Relaxed structures: CaF2

Films of CaF2 with (111) faces were cut to different thicknesses. Each has the bulk's composition, and bare surfaces. The in-plane lattice was held at the bulk's, and all atoms relaxed.

The (111) surface of CaF2 (Fm-3m), 6.2 Å film, relaxed in PBEsol (GPAW):
6
Lattice="3.8362 0 0 -1.9181 3.3223 0 0 0 17.6871" pbc="T T F"
F 0 0 6.49
Ca 0 2.215 7.288
F 1.918 1.107 8.084
F 0 2.215 9.603
Ca 1.918 1.107 10.399
F 0 0 11.197

The (111) surface of CaF2 (Fm-3m), 15.6 Å film, relaxed in PBEsol (GPAW):
15
Lattice="3.8362 0 0 -1.9181 3.3223 0 0 0 27.0612" pbc="T T F"
F 0 0 6.471
Ca 0 2.215 7.269
F 1.918 1.107 8.057
F 0 2.215 9.604
Ca 1.918 1.107 10.394
F 0 0 11.178
F 1.918 1.107 12.748
Ca 0 0 13.531
F 0 2.215 14.313
F 0 0 15.883
Ca 0 2.215 16.667
F 1.918 1.107 17.457
F 0 2.215 19.004
Ca 1.918 1.107 19.792
F 0 0 20.591
